Crystal record: ZrHfNi2Ge4 (P4mm)

This crystal was modelled from ZrTiNi2Ge4 (P4mm) by replacing Ti by Hf.

How was it computed?
Structure relaxed by r2SCAN in our DFT code. Relaxed separately: the hybrid HSE06 (our DFT code), PBEsol (our DFT code) and the machine-learned potential MACE-MPA-0.

Computing times, on virtual CPUs of a shared AMD EPYC server
Method | k-points | One run
r2SCAN (our DFT code) | 11×11×5 | 94 s on 1 CPU
r2SCAN (GPAW) | 11×11×5 | not given
PBEsol (our DFT code) | 11×11×5 | 61 s on 1 CPU
SCAN+rVV10 (VASP) | 11×11×5 | not given
r2SCAN+rVV10 (our DFT code) | 11×11×5 | 49 s on 1 CPU
HSE06 (our DFT code) | 9×9×4 | 48 s on 8 CPUs
MACE-MPA-0 | n/a | under 1 s on 1 CPU
PBEsol+DMFT (w2dynamics) | 10×10×4 | not given
One run is the wall time to compute the 8-atom cell from scratch, at fixed geometry with those k-points, plus any analysis of its bands, orbitals and charges, which differs between methods. DMFT's k-points and times are for primitive cells, which can have fewer atoms, and one run covers its bands and all the iterations of its loop.

The properties listed below are for a state with no moment on Ni. HSE06 tends to make a metal's bands too wide and its moments too large, so a GGA is often nearer to measurement. The density of states is a broadened average over interpolated bands, and can be 20% or more from the value at the Fermi level itself.

Where are the atoms?
Tetragonal, P4mm (No. 99), with a = 3.795 Å, c = 8.868 Å
Hf 1b (1/2, 1/2, 0.486)
Ni 2c (0, 1/2, 0.737)
Ge 1a (0, 0, 0.578), 1b (1/2, 1/2, 0.897), 2c (0, 1/2, 0.243)
Zr 1a (0, 0, 0.997)

What is known of its stability?
At 0 K, MACE-MPA-0 finds no imaginary vibration in a supercell of 32 atoms.

What does the calculation predict?
Property | Method and value
Formation energy (eV/atom) | r2SCAN gives −0.554, HSE06 gives −0.578, PBEsol gives −0.627, MACE-MPA-0 gives −0.562
Volume per atom (Å³) | r2SCAN gives 15.97, HSE06 gives 15.94, PBEsol gives 15.63, MACE-MPA-0 gives 16.24
Bulk modulus (GPa) | MACE-MPA-0 gives 120
Density of states at E_F (states/eV per atom) | r2SCAN gives 0.57, HSE06 gives 0.40, PBEsol gives 0.59

It has no band gap in r2SCAN. It has none in HSE06 either. Dynamical mean-field theory (PBEsol+DMFT in w2dynamics; U = 8.5 eV and J = 0.93 eV on Ni d) describes the paramagnet at 600 K. Such results depend on U and J. The paramagnet is a Fermi liquid. It has a mass enhancement of 1.2 and no large unscreened d moment.